Relaxed structures: Mg2HgZnTe4

In Mg2HgZnTe4, one Hg atom in 4 was replaced by Li, Al or Ga. All runs used one cell of 32 atoms, in which the atoms and the lattice relaxed.

Mg2HgZnTe4 (P-4m2), relaxed in r2SCAN+D3(BJ):
{"group": "P-4m2", "cell": {"a": 4.516, "c": 12.676}, "sites": [["Hg", "1c", 0.5, 0.5, 0.5], ["Mg", "2e", 0, 0, 0.2408], ["Te", "2g", 0, 0.5, 0.1134], ["Te", "2g", 0, 0.5, 0.6334], ["Zn", "1b", 0.5, 0.5, 0]]}

Mg2HgZnTe4 (P-4m2), relaxed in HSE06:
{"group": "P-4m2", "cell": {"a": 4.53, "c": 12.841}, "sites": [["Hg", "1c", 0.5, 0.5, 0.5], ["Mg", "2e", 0, 0, 0.2419], ["Te", "2g", 0, 0.5, 0.1144], ["Te", "2g", 0, 0.5, 0.6319], ["Zn", "1b", 0.5, 0.5, 0]]}

Mg2HgZnTe4 (P-4m2), relaxed in r2SCAN0:
{"group": "P-4m2", "cell": {"a": 4.505, "c": 12.791}, "sites": [["Hg", "1c", 0.5, 0.5, 0.5], ["Mg", "2e", 0, 0, 0.2419], ["Te", "2g", 0, 0.5, 0.1141], ["Te", "2g", 0, 0.5, 0.6317], ["Zn", "1b", 0.5, 0.5, 0]]}

Li substituting for Hg in Mg2HgZnTe4 (P-4m2), 1 in 4, spin-polarized, relaxed in r2SCAN:
{"group": "I-4m2", "cell": {"a": 9.019, "c": 25.599}, "sites": [["Hg", "2d", 0, 0.5, 0.75], ["Hg", "4e", 0, 0, 0.243], ["Li", "2c", 0, 0.5, 0.25], ["Mg", "16j", 0.2466, 0.2487, 0.1216], ["Te", "8i", 0, 0.2463, 0.6846], ["Te", "8i", 0, 0.2493, 0.4428], ["Te", "8i", 0, 0.2509, 0.9434], ["Te", "8i", 0, 0.2614, 0.1849], ["Zn", "2a", 0, 0, 0], ["Zn", "2b", 0, 0, 0.5], ["Zn", "4f", 0, 0.5, 0.0007]]}

Li substituting for Hg in Mg2HgZnTe4 (P-4m2), 1 in 4, spin-polarized, relaxed in PBEsol:
{"group": "I-4m2", "cell": {"a": 8.963, "c": 25.39}, "sites": [["Hg", "2d", 0, 0.5, 0.75], ["Hg", "4e", 0, 0, 0.2435], ["Li", "2c", 0, 0.5, 0.25], ["Mg", "16j", 0.2462, 0.2484, 0.1218], ["Te", "8i", 0, 0.2462, 0.6852], ["Te", "8i", 0, 0.2491, 0.4431], ["Te", "8i", 0, 0.2511, 0.9439], ["Te", "8i", 0, 0.2621, 0.1859], ["Zn", "2a", 0, 0, 0], ["Zn", "2b", 0, 0, 0.5], ["Zn", "4f", 0, 0.5, 0.0009]]}

Li substituting for Hg in Mg2HgZnTe4 (P-4m2), 1 in 4, spin-polarized, relaxed in r2SCAN+D3(BJ):
{"group": "I-4m2", "cell": {"a": 8.961, "c": 25.428}, "sites": [["Hg", "2d", 0, 0.5, 0.75], ["Hg", "4e", 0, 0, 0.2428], ["Li", "2c", 0, 0.5, 0.25], ["Mg", "16j", 0.2462, 0.2489, 0.1217], ["Te", "8i", 0, 0.246, 0.6845], ["Te", "8i", 0, 0.2493, 0.4428], ["Te", "8i", 0, 0.2508, 0.9433], ["Te", "8i", 0, 0.2628, 0.1853], ["Zn", "2a", 0, 0, 0], ["Zn", "2b", 0, 0, 0.5], ["Zn", "4f", 0, 0.5, 0.0006]]}

Al substituting for Hg in Mg2HgZnTe4 (P-4m2), 1 in 4, relaxed in r2SCAN:
{"group": "I-4m2", "cell": {"a": 9.114, "c": 25.289}, "sites": [["Al", "2c", 0, 0.5, 0.25], ["Hg", "2d", 0, 0.5, 0.75], ["Hg", "4e", 0, 0, 0.2534], ["Mg", "16j", 0.2446, 0.2524, 0.3793], ["Te", "8i", 0, 0.2441, 0.9404], ["Te", "8i", 0, 0.2532, 0.6814], ["Te", "8i", 0, 0.2535, 0.4453], ["Te", "8i", 0, 0.2654, 0.1885], ["Zn", "2a", 0, 0, 0], ["Zn", "2b", 0, 0, 0.5], ["Zn", "4f", 0, 0.5, 0.5045]]}

Al substituting for Hg in Mg2HgZnTe4 (P-4m2), 1 in 4, relaxed in PBEsol:
{"group": "I-4m2", "cell": {"a": 9.061, "c": 25.099}, "sites": [["Al", "2c", 0, 0.5, 0.25], ["Hg", "2d", 0, 0.5, 0.75], ["Hg", "4e", 0, 0, 0.2538], ["Mg", "16j", 0.2445, 0.2528, 0.3793], ["Te", "8i", 0, 0.2443, 0.9408], ["Te", "8i", 0, 0.2535, 0.682], ["Te", "8i", 0, 0.2537, 0.4459], ["Te", "8i", 0, 0.2627, 0.189], ["Zn", "2a", 0, 0, 0], ["Zn", "2b", 0, 0, 0.5], ["Zn", "4f", 0, 0.5, 0.5048]]}

Al substituting for Hg in Mg2HgZnTe4 (P-4m2), 1 in 4, relaxed in r2SCAN+D3(BJ):
{"group": "I-4m2", "cell": {"a": 9.063, "c": 25.1}, "sites": [["Al", "2c", 0, 0.5, 0.25], ["Hg", "2d", 0, 0.5, 0.75], ["Hg", "4e", 0, 0, 0.2528], ["Mg", "16j", 0.2444, 0.2525, 0.3793], ["Te", "8i", 0, 0.2439, 0.9402], ["Te", "8i", 0, 0.2529, 0.6814], ["Te", "8i", 0, 0.2538, 0.4455], ["Te", "8i", 0, 0.2653, 0.1883], ["Zn", "2a", 0, 0, 0], ["Zn", "2b", 0, 0, 0.5], ["Zn", "4f", 0, 0.5, 0.5049]]}

Al substituting for Hg in Mg2HgZnTe4 (P-4m2), 1 in 4, relaxed in HSE06:
{"group": "I-4m2", "cell": {"a": 9.093, "c": 25.434}, "sites": [["Al", "2c", 0, 0.5, 0.25], ["Hg", "2d", 0, 0.5, 0.75], ["Hg", "4e", 0, 0, 0.249], ["Mg", "16j", 0.2448, 0.2504, 0.3785], ["Te", "8i", 0, 0.2451, 0.9401], ["Te", "8i", 0, 0.2513, 0.6832], ["Te", "8i", 0, 0.2528, 0.4446], ["Te", "8i", 0, 0.268, 0.1881], ["Zn", "2a", 0, 0, 0], ["Zn", "2b", 0, 0, 0.5], ["Zn", "4f", 0, 0.5, 0.504]]}

Ga substituting for Hg in Mg2HgZnTe4 (P-4m2), 1 in 4, spin-polarized, relaxed in r2SCAN:
{"group": "I-4m2", "cell": {"a": 9.112, "c": 25.313}, "sites": [["Ga", "2c", 0, 0.5, 0.25], ["Hg", "2d", 0, 0.5, 0.75], ["Hg", "4e", 0, 0, 0.2521], ["Mg", "16j", 0.2475, 0.2523, 0.3792], ["Te", "8i", 0, 0.2471, 0.9417], ["Te", "8i", 0, 0.2519, 0.444], ["Te", "8i", 0, 0.2523, 0.6822], ["Te", "8i", 0, 0.2589, 0.1875], ["Zn", "2a", 0, 0, 0], ["Zn", "2b", 0, 0, 0.5], ["Zn", "4f", 0, 0.5, 0.5023]]}

Ga substituting for Hg in Mg2HgZnTe4 (P-4m2), 1 in 4, spin-polarized, relaxed in PBEsol:
{"group": "I-4m2", "cell": {"a": 9.058, "c": 25.136}, "sites": [["Ga", "2c", 0, 0.5, 0.25], ["Hg", "2d", 0, 0.5, 0.75], ["Hg", "4e", 0, 0, 0.2529], ["Mg", "16j", 0.2473, 0.2527, 0.1208], ["Te", "8i", 0, 0.2471, 0.9421], ["Te", "8i", 0, 0.252, 0.4446], ["Te", "8i", 0, 0.2527, 0.6826], ["Te", "8i", 0, 0.2575, 0.1881], ["Zn", "2a", 0, 0, 0], ["Zn", "2b", 0, 0, 0.5], ["Zn", "4f", 0, 0.5, 0.5025]]}

Ga substituting for Hg in Mg2HgZnTe4 (P-4m2), 1 in 4, spin-polarized, relaxed in r2SCAN+D3(BJ):
{"group": "I-4m2", "cell": {"a": 9.061, "c": 25.126}, "sites": [["Ga", "2c", 0, 0.5, 0.25], ["Hg", "2d", 0, 0.5, 0.75], ["Hg", "4e", 0, 0, 0.2521], ["Mg", "16j", 0.2473, 0.2526, 0.3792], ["Te", "8i", 0, 0.2469, 0.9416], ["Te", "8i", 0, 0.252, 0.4441], ["Te", "8i", 0, 0.2523, 0.6821], ["Te", "8i", 0, 0.2589, 0.1875], ["Zn", "2a", 0, 0, 0], ["Zn", "2b", 0, 0, 0.5], ["Zn", "4f", 0, 0.5, 0.5025]]}

Ga substituting for Hg in Mg2HgZnTe4 (P-4m2), 1 in 4, spin-polarized, relaxed in HSE06:
{"group": "I-4m2", "cell": {"a": 9.068, "c": 25.633}, "sites": [["Ga", "2c", 0, 0.5, 0.25], ["Hg", "2d", 0, 0.5, 0.75], ["Hg", "4e", 0, 0, 0.2512], ["Mg", "16j", 0.2484, 0.2497, 0.121], ["Te", "8i", 0, 0.2496, 0.9427], ["Te", "8i", 0, 0.2503, 0.4426], ["Te", "8i", 0, 0.2512, 0.6835], ["Te", "8i", 0, 0.2526, 0.1861], ["Zn", "2a", 0, 0, 0], ["Zn", "2b", 0, 0, 0.5], ["Zn", "4f", 0, 0.5, 0.5002]]}

Ga substituting for Hg in Mg2HgZnTe4 (P-4m2), 1 in 4, spin-polarized, relaxed in r2SCAN0:
{"group": "I-4m2", "cell": {"a": 9.018, "c": 25.534}, "sites": [["Ga", "2c", 0, 0.5, 0.25], ["Hg", "2d", 0, 0.5, 0.75], ["Hg", "4e", 0, 0, 0.2512], ["Mg", "16j", 0.2483, 0.2494, 0.1211], ["Te", "8i", 0, 0.2499, 0.943], ["Te", "8i", 0, 0.2502, 0.4427], ["Te", "8i", 0, 0.2513, 0.6836], ["Te", "8i", 0, 0.2523, 0.1862], ["Zn", "2a", 0, 0, 0], ["Zn", "2b", 0, 0, 0.5], ["Zn", "4f", 0, 0.5, 0]]}
